Computed properties of Lu2Sn (P63/mmc)

Lu2Sn was built from Lu2In (P63/mmc) by replacing In by Sn.

Method
The DFT code relaxed the cell in r2SCAN, with the DFT code's soft PAW datasets, plane waves to 500 eV, Gaussian smearing of 0.1 eV. A copy was also relaxed with the hybrid HSE06.

Computing times, on virtual CPUs of a shared AMD EPYC server
Method | k-points | One run
r2SCAN | 9×9×6 | 40 s on 1 CPU
r2SCAN+SOC | 9×9×6 | 61 s on 2 CPUs
HSE06 | 7×7×5 | 42 s on 6 CPUs
One run is the wall time to compute the 6-atom cell from scratch, at fixed geometry with those k-points, plus any analysis of its bands, orbitals and charges, which differs between methods.

The plasma energy is the unscreened one, from the bands' slopes on the Fermi surface, which was sampled on a fine grid of its own, and not on the k-mesh. It is not the plasmon's energy, which is shifted by transitions between bands. Among metals that have been measured, Drude fits to optical data mostly come within 10% of such values for simple and noble metals. They are up to about 40% lower for transition metals and their compounds, and lower still for strongly correlated ones. The mean over directions is a root mean square, and can be far from the value in any one direction: here the values in the basal plane and along c differ by a factor of up to 1.5. The product ρλ of resistivity and mean free path follows from the Fermi surface alone, which was sampled on a fine grid of its own, and not on the k-mesh. It assumes one mean free path λ for all electrons, and gives neither ρ nor λ by itself. The smaller it is, the less resistivity a thin film's or wire's surfaces add. As a guide to real films it is rough: among metals that have been measured, fits to resistivity against thickness match it for some, and are larger for most, at times tenfold. The mean over directions is a harmonic one, and can be far from the value in any one direction: here the values in the basal plane and along c differ by a factor of up to 2.4. HSE06 tends to make a metal's bands too wide and its moments too large, so a GGA is often nearer to measurement.

Structure
The crystal is hexagonal (P63/mmc). Its primitive cell in POSCAR format:
Lu2Sn
1.0
5.2337 0 0
-2.6169 4.5326 0
0 0 6.4211
Sn Lu
2 4
Direct
0.3333 0.6667 0.75
0.6667 0.3333 0.25
0 0 0
0 0 0.5
0.3333 0.6667 0.25
0.6667 0.3333 0.75

Properties
Property | r2SCAN | HSE06
Formation energy (eV/atom) | −0.529 | −0.516
Volume per atom (Å³) | 25.39 | 26.05
Drude plasma energy (mean over directions), in eV | 4.07 | n/a
Resistivity times mean free path, ρλ (mean over directions), in 10⁻¹⁶ Ω m² | 11.4 | n/a

It has no band gap in r2SCAN, and the states at the Fermi level are mainly Lu d. It has none in HSE06 either.

Stability
At 0 K, PBEsol in a DFT program finds an imaginary vibration in a supercell of 108 atoms, which may only come from too few k-points, though HSE06 finds no imaginary vibration at the zone centre.